Relaxed structures: SnSe2

In a sheet of SnSe2, every Sn atom was replaced by Ge or Zr. Each began in the structure of SnSe2, and the atoms and the in-plane lattice relaxed within its symmetry.

A sheet of ZrSe2, held on the lattice of SnSe2, relaxed in PBEsol (ABINIT):
3
Lattice="3.8024 0 0 -1.9012 3.293 0 0 0 16.1893" pbc="T T F"
Se 1.901 1.098 6.545
Zr 0 0 8.095
Se 0 2.195 9.644
